Relaxed structures: SnInO4

In SnInO4, one Sn atom in 5 was replaced by Ga, Ge or Pb. All runs used one cell of 30 atoms, in which the atoms and the lattice relaxed.

Ga substituting for Sn in SnInO4 (I-4m2), 1 in 5, relaxed in r2SCAN (VASP):
{"group": "I-4", "cell": {"a": 9.041, "c": 10.395}, "sites": [["Ga", "2d", 0, 0.5, 0.75], ["In", "2a", 0, 0, 0], ["In", "8g", 0.0956, 0.698, 0.504], ["O", "4e", 0, 0, 0.2152], ["O", "4f", 0, 0.5, 0.5642], ["O", "8g", 0.0952, 0.6969, 0.7223], ["O", "8g", 0.0961, 0.2035, 0.052], ["O", "8g", 0.0991, 0.7012, 0.2873], ["O", "8g", 0.1043, 0.2006, 0.4448], ["Sn", "8g", 0.1016, 0.2008, 0.2485]]}

Ga substituting for Sn in SnInO4 (I-4m2), 1 in 5, relaxed in PBEsol (VASP):
{"group": "I-4", "cell": {"a": 9.064, "c": 10.381}, "sites": [["Ga", "2d", 0, 0.5, 0.75], ["In", "2a", 0, 0, 0], ["In", "8g", 0.0954, 0.6979, 0.504], ["O", "4e", 0, 0, 0.2141], ["O", "4f", 0, 0.5, 0.5644], ["O", "8g", 0.0952, 0.6966, 0.7211], ["O", "8g", 0.0965, 0.2033, 0.0516], ["O", "8g", 0.0986, 0.7009, 0.2885], ["O", "8g", 0.1044, 0.2006, 0.4454], ["Sn", "8g", 0.1021, 0.2007, 0.2486]]}

Ge substituting for Sn in SnInO4 (I-4m2), 1 in 5, relaxed in r2SCAN (VASP):
{"group": "I-4", "cell": {"a": 8.984, "c": 10.44}, "sites": [["Ge", "2d", 0, 0.5, 0.75], ["In", "2a", 0, 0, 0], ["In", "8g", 0.092, 0.6981, 0.5019], ["O", "4e", 0, 0, 0.214], ["O", "4f", 0, 0.5, 0.5713], ["O", "8g", 0.0906, 0.6901, 0.7275], ["O", "8g", 0.0977, 0.2042, 0.0516], ["O", "8g", 0.0982, 0.7015, 0.2866], ["O", "8g", 0.1074, 0.1985, 0.4413], ["Sn", "8g", 0.1042, 0.1998, 0.2469]]}

Ge substituting for Sn in SnInO4 (I-4m2), 1 in 5, relaxed in PBEsol (VASP):
{"group": "I-4", "cell": {"a": 9.012, "c": 10.417}, "sites": [["Ge", "2d", 0, 0.5, 0.75], ["In", "2a", 0, 0, 0], ["In", "8g", 0.092, 0.6981, 0.5021], ["O", "4e", 0, 0, 0.213], ["O", "4f", 0, 0.5, 0.5706], ["O", "8g", 0.0904, 0.6902, 0.7256], ["O", "8g", 0.0974, 0.7008, 0.2876], ["O", "8g", 0.0992, 0.2036, 0.051], ["O", "8g", 0.1073, 0.1984, 0.4418], ["Sn", "8g", 0.1046, 0.1998, 0.2468]]}

Pb substituting for Sn in SnInO4 (I-4m2), 1 in 5, relaxed in r2SCAN (VASP):
{"group": "I-4", "cell": {"a": 9.144, "c": 10.497}, "sites": [["In", "2a", 0, 0, 0], ["In", "8g", 0.1042, 0.7015, 0.4979], ["O", "4e", 0, 0, 0.2147], ["O", "4f", 0, 0.5, 0.5466], ["O", "8g", 0.0966, 0.201, 0.4463], ["O", "8g", 0.0991, 0.1989, 0.0559], ["O", "8g", 0.1021, 0.6993, 0.2851], ["O", "8g", 0.1048, 0.7061, 0.7075], ["Pb", "2d", 0, 0.5, 0.75], ["Sn", "8g", 0.0958, 0.2004, 0.2507]]}

Pb substituting for Sn in SnInO4 (I-4m2), 1 in 5, relaxed in PBEsol (VASP):
{"group": "I-4", "cell": {"a": 9.172, "c": 10.478}, "sites": [["In", "2a", 0, 0, 0], ["In", "8g", 0.1044, 0.7015, 0.4981], ["O", "4e", 0, 0, 0.214], ["O", "4f", 0, 0.5, 0.5462], ["O", "8g", 0.0964, 0.2012, 0.4471], ["O", "8g", 0.0984, 0.1991, 0.0555], ["O", "8g", 0.1023, 0.6996, 0.286], ["O", "8g", 0.1053, 0.7059, 0.7071], ["Pb", "2d", 0, 0.5, 0.75], ["Sn", "8g", 0.0957, 0.2004, 0.2509]]}
